Relaxed structures: VPt5

In VPt5, every Pt atom was replaced by Ni or Pd. Each began in the structure of VPt5, and the atoms and the lattice relaxed within its symmetry.

VPt5 (Cmmm), spin-polarized, relaxed in BEEF-vdW (VASP):
{"group": "Cmmm", "cell": {"a": 3.907, "b": 11.89, "c": 3.982}, "sites": [["Pt", "2c", 0, 0.5, 0.5], ["Pt", "4i", 0, 0.342, 0], ["Pt", "4j", 0, 0.1634, 0.5], ["V", "2a", 0, 0, 0]]}

VPt5 (Cmmm), spin-polarized, relaxed in HSE06 (our DFT code):
{"group": "Cmmm", "cell": {"a": 3.882, "b": 11.794, "c": 3.927}, "sites": [["Pt", "2c", 0, 0.5, 0.5], ["Pt", "4i", 0, 0.3407, 0], ["Pt", "4j", 0, 0.1663, 0.5], ["V", "2a", 0, 0, 0]]}

VPd5 (Cmmm), spin-polarized, relaxed in BEEF-vdW (VASP):
{"group": "Cmmm", "cell": {"a": 3.947, "b": 11.717, "c": 3.965}, "sites": [["Pd", "2c", 0, 0.5, 0.5], ["Pd", "4i", 0, 0.3402, 0], ["Pd", "4j", 0, 0.1626, 0.5], ["V", "2a", 0, 0, 0]]}
